Relaxed structures: Ga8Sn

Films of Ga8Sn with (110) faces were cut to different thicknesses. Each has the bulk's composition, and bare surfaces. Indices refer to the conventional cell of the ordered crystal (I4/mmm). On the cubic axes of the simpler crystal in which Ga and Sn aren't told apart, (110) is of the type {100}. The in-plane lattice was held at the bulk's, and all atoms relaxed.

The (110) surface of Ga8Sn (I4/mmm), 6.1 Å film, relaxed in r2SCAN (VASP):
9
Lattice="4.5608 0 0 -2.2804 6.1394 0 0 0 17.2269" pbc="T T F"
Ga 2.28 2.167 6.541
Ga 0 3.972 6.541
Ga 0 0 6.564
Sn 2.28 0 8.613
Ga 0 2.101 8.613
Ga 2.28 4.039 8.613
Ga 0 0 10.663
Ga 2.28 2.167 10.685
Ga 0 3.972 10.685

The (110) surface of Ga8Sn (I4/mmm), 6.1 Å film, relaxed in PBEsol (GPAW):
9
Lattice="4.5158 0 0 -2.2579 6.1456 0 0 0 17.2269" pbc="T T F"
Ga 2.258 2.133 6.539
Ga 0 4.013 6.539
Ga 0 0 6.56
Sn 2.258 0 8.613
Ga 0 2.104 8.613
Ga 2.258 4.041 8.613
Ga 0 0 10.667
Ga 2.258 2.133 10.688
Ga 0 4.013 10.688

The (110) surface of Ga8Sn (I4/mmm), 12.3 Å film, relaxed in r2SCAN (VASP):
18
Lattice="4.5608 0 0 -2.2804 6.1394 0 0 0 23.3729" pbc="T T F"
Ga 0 0 6.526
Ga 2.28 2.25 6.608
Ga 0 3.889 6.608
Sn 2.28 0 8.581
Ga 0 2.075 8.738
Ga 2.28 4.065 8.738
Ga 0 0 10.727
Ga 2.28 2.09 10.699
Ga 0 4.05 10.699
Ga 2.28 0 12.645
Ga 0 2.09 12.674
Ga 2.28 4.05 12.674
Ga 2.28 2.075 14.635
Ga 0 4.065 14.635
Sn 0 0 14.792
Ga 2.28 0 16.847
Ga 0 2.25 16.765
Ga 2.28 3.889 16.765

The (110) surface of Ga8Sn (I4/mmm), 18.4 Å film, relaxed in r2SCAN (VASP):
27
Lattice="4.5608 0 0 -2.2804 6.1394 0 0 0 29.519" pbc="T T F"
Ga 0 0 6.58
Ga 2.28 2.333 6.679
Ga 0 3.807 6.679
Sn 2.28 0 8.544
Ga 0 2.08 8.853
Ga 2.28 4.06 8.853
Ga 0 0 10.772
Ga 2.28 2.045 10.773
Ga 0 4.094 10.773
Ga 2.28 0 12.673
Ga 0 2.132 12.715
Ga 2.28 4.007 12.715
Sn 0 0 14.76
Ga 2.28 2.12 14.76
Ga 0 4.019 14.76
Ga 2.28 0 16.846
Ga 0 2.132 16.804
Ga 2.28 4.007 16.804
Ga 0 0 18.747
Ga 2.28 2.045 18.746
Ga 0 4.094 18.746
Ga 0 2.08 20.666
Ga 2.28 4.06 20.666
Sn 2.28 0 20.975
Ga 2.28 2.333 22.84
Ga 0 3.807 22.84
Ga 0 0 22.939

The (110) surface of Ga8Sn (I4/mmm), 18.4 Å film, relaxed in PBEsol (GPAW):
27
Lattice="4.5158 0 0 -2.2579 6.1456 0 0 0 29.519" pbc="T T F"
Ga 0 0 6.6
Ga 2.258 2.195 6.625
Ga 0 3.951 6.625
Sn 2.258 0 8.65
Ga 0 2.099 8.758
Ga 2.258 4.047 8.758
Ga 0 0 10.777
Ga 2.258 2.073 10.759
Ga 0 4.072 10.759
Ga 2.258 0 12.686
Ga 0 2.107 12.714
Ga 2.258 4.039 12.714
Sn 0 0 14.76
Ga 2.258 2.111 14.76
Ga 0 4.035 14.76
Ga 2.258 0 16.833
Ga 0 2.107 16.805
Ga 2.258 4.039 16.805
Ga 0 0 18.742
Ga 2.258 2.073 18.76
Ga 0 4.072 18.76
Ga 0 2.099 20.761
Ga 2.258 4.047 20.761
Sn 2.258 0 20.869
Ga 0 0 22.919
Ga 2.258 2.195 22.894
Ga 0 3.951 22.894
